Crystal record: Pr3Co3Ga (Cmcm)

The starting structure is Materials Project mp-1104827.

VASP relaxed the atoms and the lattice in PBE, with PBE PAW potentials (Co, Ga_d, Pr_3), a 520 eV cutoff, Gaussian smearing of 0.1 eV and 6×3×2 k-points along the computed cell's own vectors. The spins are collinear and spin–orbit coupling is left out, so no moment has an orbital part. An atom's moment is the part within a sphere round it, so the atoms' moments needn't add up to the cell's. In a test, such moments on V to Ni lay typically 0.2 to 0.4 μB from measured ordered moments. In a test, a search of spin orders like the one below ended with antiparallel spins for three in four known antiferromagnets, and with parallel ones for seven in eight ferromagnets.

Computing times, on virtual CPUs of a shared server
Method | k-points | Work | Runs | Total CPU time
PBE (VASP) | 6×3×2 | 1 cell of 28 atoms, relaxed | 10 | 21 h
A total includes any relaxation, mostly from another method's geometry, and further runs for band edges, spin states, other properties or references, whose cells and meshes can differ.

The 4f electrons of Pr are frozen in the core, as in Pr³⁺, so no computed moment includes theirs. By Hund's rules the free ion has 3.2 μB, from spin and orbit together, and a crystal's field can lower that. The PBE formation energy is against the pure elements, each relaxed by the same method, and has no fitted corrections. In a test on known compounds, such values lay typically 0.05 eV per atom from measured enthalpies, and over 0.18 in one case of ten. It doesn't show whether the crystal is stable against other compounds.

Property | Method and value
Net spin moment of the 28-atom cell, without the 4f electrons of Pr | PBE gives 0.00 μB
Formation energy | PBE gives −0.194 eV/atom
Volume | PBE gives 20.85 Å³ per atom

In PBE the state given has antiparallel spins that cancel, and no gap or one of under 0.1 eV. Its spins started with sizes of 2.5 μB on Co. The cell was doubled to hold this order. The crystal was first relaxed from a start with parallel spins, and two other patterns of signs were then tried at that geometry. The lower lay 5 meV per atom of Co below the first state, so it was relaxed in its turn and is the one given. The first had parallel spins, with a net moment of 6.46 μB for this cell. So small a difference leaves the true order open. The relaxation kept the symmetry of the atoms and their starting spins. Any distortions of under 0.02 Å were then averaged out.

The crystal is orthorhombic (Cmcm). Its 28-atom cell in extended XYZ format, in Å:
28
Lattice="-4.2531 0 0 0 10.3522 0 0 0 -13.2566" pbc="T T T"
Co -2.127 4.384 -1.257
Co -2.127 5.969 -11.999
Co -2.127 4.384 -5.371
Co -2.127 5.969 -7.886
Co -2.127 3.282 -3.314
Co -2.127 7.07 -9.942
Co 0 9.56 -1.257
Co 0 0.793 -11.999
Co 0 9.56 -5.371
Co 0 0.793 -7.886
Co 0 8.458 -3.314
Co 0 1.894 -9.942
Ga -2.127 0 0
Ga -2.127 0 -6.628
Ga 0 5.176 0
Ga 0 5.176 -6.628
Pr -2.127 7.373 -1.357
Pr -2.127 2.979 -11.9
Pr -2.127 7.373 -5.271
Pr -2.127 2.979 -7.985
Pr -2.127 0.054 -3.314
Pr -2.127 10.298 -9.942
Pr 0 2.197 -1.357
Pr 0 8.155 -11.9
Pr 0 2.197 -5.271
Pr 0 8.155 -7.985
Pr 0 5.23 -3.314
Pr 0 5.122 -9.942

Spin moments in μB, without the 4f electrons of Pr, in the same order of atoms:
PBE: 0.66 0.66 0.66 0.66 0.87 0.87 −0.66 −0.66 −0.66 −0.66 −0.87 −0.87 0.02 0.02 −0.02 −0.02 0.02 0.02 0.02 0.02 0.03 0.03 −0.02 −0.02 −0.02 −0.02 −0.03 −0.03